Relaxed structures: Sn6SiO8

In Sn6SiO8, one Sn atom in 12 was replaced by Sc, Zr or Re. All runs used one cell of 30 atoms, in which the atoms and the lattice relaxed.

Sc substituting for Sn in Sn6SiO8 (I-4m2), 1 in 12, relaxed in r2SCAN (VASP):
{"group": "Pmm2", "cell": {"a": 7.148, "b": 7.363, "c": 10.29}, "sites": [["O", "2e", 0.2084, 0, 0.1037], ["O", "2e", 0.3019, 0, 0.8193], ["O", "2f", 0.1871, 0.5, 0.344], ["O", "2f", 0.288, 0.5, 0.6061], ["O", "2g", 0, 0.2111, 0.8949], ["O", "2g", 0, 0.3163, 0.1588], ["O", "2h", 0.5, 0.1857, 0.6475], ["O", "2h", 0.5, 0.2901, 0.3958], ["Sc", "1a", 0, 0, 0.7815], ["Si", "1b", 0, 0.5, 0.2513], ["Si", "1c", 0.5, 0, 0.738], ["Sn", "1a", 0, 0, 0.2465], ["Sn", "1d", 0.5, 0.5, 0.2597], ["Sn", "1d", 0.5, 0.5, 0.745], ["Sn", "4i", 0.2467, 0.2473, 0.0055], ["Sn", "4i", 0.2551, 0.2572, 0.5039]]}

Sc substituting for Sn in Sn6SiO8 (I-4m2), 1 in 12, relaxed in PBEsol (VASP):
{"group": "Pmm2", "cell": {"a": 7.124, "b": 7.306, "c": 10.152}, "sites": [["O", "2e", 0.2129, 0, 0.106], ["O", "2e", 0.3009, 0, 0.8245], ["O", "2f", 0.1885, 0.5, 0.3448], ["O", "2f", 0.2839, 0.5, 0.6091], ["O", "2g", 0, 0.2141, 0.8909], ["O", "2g", 0, 0.3141, 0.1568], ["O", "2h", 0.5, 0.188, 0.6496], ["O", "2h", 0.5, 0.2855, 0.3927], ["Sc", "1a", 0, 0, 0.7793], ["Si", "1b", 0, 0.5, 0.2505], ["Si", "1c", 0.5, 0, 0.7407], ["Sn", "1a", 0, 0, 0.2489], ["Sn", "1d", 0.5, 0.5, 0.2556], ["Sn", "1d", 0.5, 0.5, 0.7492], ["Sn", "4i", 0.2489, 0.2478, 0.0035], ["Sn", "4i", 0.2534, 0.2559, 0.5033]]}

Zr substituting for Sn in Sn6SiO8 (I-4m2), 1 in 12, spin-polarized, relaxed in r2SCAN (VASP):
{"group": "Pmm2", "cell": {"a": 6.95, "b": 7.243, "c": 11.378}, "sites": [["O", "2e", 0.2131, 0, 0.1185], ["O", "2e", 0.2904, 0, 0.7752], ["O", "2f", 0.1893, 0.5, 0.3435], ["O", "2f", 0.2823, 0.5, 0.586], ["O", "2g", 0, 0.2032, 0.9252], ["O", "2g", 0, 0.3133, 0.175], ["O", "2h", 0.5, 0.1878, 0.6251], ["O", "2h", 0.5, 0.2878, 0.3921], ["Si", "1b", 0, 0.5, 0.2581], ["Si", "1c", 0.5, 0, 0.7071], ["Sn", "1a", 0, 0, 0.247], ["Sn", "1d", 0.5, 0.5, 0.2697], ["Sn", "1d", 0.5, 0.5, 0.712], ["Sn", "4i", 0.2507, 0.2535, 0.4914], ["Sn", "4i", 0.2592, 0.2612, 0.036], ["Zr", "1a", 0, 0, 0.8153]]}

Zr substituting for Sn in Sn6SiO8 (I-4m2), 1 in 12, spin-polarized, relaxed in PBEsol (VASP):
{"group": "Pmm2", "cell": {"a": 6.952, "b": 7.205, "c": 11.218}, "sites": [["O", "2e", 0.2172, 0, 0.1211], ["O", "2e", 0.29, 0, 0.7789], ["O", "2f", 0.1901, 0.5, 0.3438], ["O", "2f", 0.2786, 0.5, 0.5878], ["O", "2g", 0, 0.206, 0.9239], ["O", "2g", 0, 0.3119, 0.172], ["O", "2h", 0.5, 0.1896, 0.626], ["O", "2h", 0.5, 0.2837, 0.3889], ["Si", "1b", 0, 0.5, 0.257], ["Si", "1c", 0.5, 0, 0.7093], ["Sn", "1a", 0, 0, 0.2505], ["Sn", "1d", 0.5, 0.5, 0.2663], ["Sn", "1d", 0.5, 0.5, 0.7144], ["Sn", "4i", 0.2493, 0.2521, 0.4905], ["Sn", "4i", 0.2596, 0.2615, 0.0354], ["Zr", "1a", 0, 0, 0.8141]]}

Re substituting for Sn in Sn6SiO8 (I-4m2), 1 in 12, spin-polarized, relaxed in r2SCAN (VASP) (doubtful: two programs disagree under PBEsol):
{"group": "Pmm2", "cell": {"a": 7.112, "b": 7.334, "c": 10.347}, "sites": [["O", "2e", 0.209, 0, 0.1001], ["O", "2e", 0.3089, 0, 0.8384], ["O", "2f", 0.1866, 0.5, 0.3373], ["O", "2f", 0.2861, 0.5, 0.6043], ["O", "2g", 0, 0.241, 0.8781], ["O", "2g", 0, 0.3167, 0.1506], ["O", "2h", 0.5, 0.1849, 0.6562], ["O", "2h", 0.5, 0.2897, 0.3993], ["Re", "1a", 0, 0, 0.8075], ["Si", "1b", 0, 0.5, 0.2454], ["Si", "1c", 0.5, 0, 0.7456], ["Sn", "1a", 0, 0, 0.2428], ["Sn", "1d", 0.5, 0.5, 0.2647], ["Sn", "1d", 0.5, 0.5, 0.7401], ["Sn", "4i", 0.2487, 0.2461, 0.0014], ["Sn", "4i", 0.2509, 0.2536, 0.5049]]}

Re substituting for Sn in Sn6SiO8 (I-4m2), 1 in 12, spin-polarized, relaxed in PBEsol (VASP) (doubtful: two programs disagree under PBEsol):
{"group": "Pmm2", "cell": {"a": 7.008, "b": 7.309, "c": 10.25}, "sites": [["O", "2e", 0.217, 0, 0.1041], ["O", "2e", 0.3044, 0, 0.8377], ["O", "2f", 0.189, 0.5, 0.3378], ["O", "2f", 0.2806, 0.5, 0.6063], ["O", "2g", 0, 0.24, 0.875], ["O", "2g", 0, 0.3153, 0.1486], ["O", "2h", 0.5, 0.1868, 0.6546], ["O", "2h", 0.5, 0.2856, 0.3951], ["Re", "1a", 0, 0, 0.8086], ["Si", "1b", 0, 0.5, 0.2445], ["Si", "1c", 0.5, 0, 0.7439], ["Sn", "1a", 0, 0, 0.2471], ["Sn", "1d", 0.5, 0.5, 0.2611], ["Sn", "1d", 0.5, 0.5, 0.7427], ["Sn", "4i", 0.2476, 0.2519, 0.5043], ["Sn", "4i", 0.2555, 0.2476, 0.0041]]}
